Crystal record: Cs4GaPCl12 (R-3m)

Cs4GaPCl12 was modelled from Cs4GaVCl12 (R-3m; itself made from Cs2TiCl6 by substitution) by replacing V by P.

How was it computed?
PBEsol: plane-wave DFT (VASP), gave the structure
HSE03: hybrid DFT (VASP), at the PBEsol geometry
SevenNet-0: machine-learned potential, relaxed for itself

Computing times, on virtual CPUs of a shared server
Method | k-points | One run
PBEsol (VASP) | 4×4×4 | 3.1 min on 12 CPUs
HSE03 (VASP) | 2×2×2 | 12 min on 12 CPUs
SevenNet-0 | n/a | under 1 s on 1 CPU
One run is the wall time to compute the 18-atom cell from scratch, at fixed geometry with those k-points, plus any analysis of its bands, orbitals and charges, which differs between methods.

The formation energy's elemental references include orthorhombic P.

Where are the atoms?
The crystal is trigonal, R-3m (No. 166, hexagonal axes), with a = 7.285 Å, c = 34.836 Å. Its sites are Cl 18h (0.0256, 0.5128, 0.1268), 18h (0.2786, 0.1393, 0.0359); P 3a (0, 0, 0); Ga 3b (0, 0, 1/2); Cs 6c (0, 0, 0.1330), 6c (0, 0, 0.3825). Ga has 6 Cl at 2.39 Å; P has 6 Cl at 2.16 Å.

What does the calculation predict?
Property | Method and value
Band gap (eV) | PBEsol gives 0.72, HSE03 gives 1.74
Formation energy (eV/atom) | PBEsol gives −1.436, SevenNet-0 gives −1.427
Volume per atom (Å³) | PBEsol gives 29.65, SevenNet-0 gives 34.53
Harmonic-mean electron mass (m_e) | PBEsol gives 1.189
Harmonic-mean hole mass (m_e) | PBEsol gives 2.66

In PBEsol the gap is direct; the valence edge is mainly Cl p; the conduction edge is mainly Cl p and P s.

What is known of its stability?
At 0 K, SevenNet-0 finds a vibration that is very soft or unstable.